Relaxed structures: SrPt2

One point defect at a time was put into SrPt2: Pt vacancy; O interstitial. The perfect cell has 24 atoms. Its lattice was held, and the atoms relaxed.

A neutral Pt vacancy in SrPt2 (Fd-3m), 24-atom cell, relaxed in PBE (VASP):
{"group": "R-3m", "cell": {"a": 11.144, "c": 13.649}, "sites": [["Pt", "9e", 0, 0.5, 0], ["Pt", "18g", 0, 0.2531, 0.5], ["Pt", "18h", 0.0814, 0.1628, 0.1716], ["Sr", "6c", 0, 0, 0.3777], ["Sr", "18h", 0.004, 0.502, 0.6253]]}

A neutral O interstitial in SrPt2 (Fd-3m), 24-atom cell, relaxed in PBE (VASP):
25
Lattice="0 0 7.88 7.88 0 0 0 7.88 0" pbc="T T T"
Pt 0.986 4.966 0.895
Pt 3.007 6.925 0.909
Pt 4.945 0.972 0.972
Pt 6.88 2.948 0.962
Sr 5.933 5.959 1.876
Sr 1.924 2.091 2.091
Pt 3.075 5.094 2.741
Pt 6.88 0.962 2.948
Pt 4.881 2.93 2.93
Pt 0.986 6.939 2.868
O 1.853 3.913 3.913
Sr 7.524 3.917 3.917
Sr 3.952 7.857 3.917
Pt 4.881 4.904 4.904
Pt 6.88 6.872 4.887
Pt 0.986 0.895 4.966
Pt 3.075 2.741 5.094
Sr 1.924 5.742 5.742
Sr 5.933 1.876 5.959
Pt 3.007 0.909 6.925
Pt 0.986 2.868 6.939
Pt 6.88 4.887 6.872
Pt 4.944 6.862 6.862
Sr 3.952 3.917 7.857
Sr 0.089 7.857 7.857
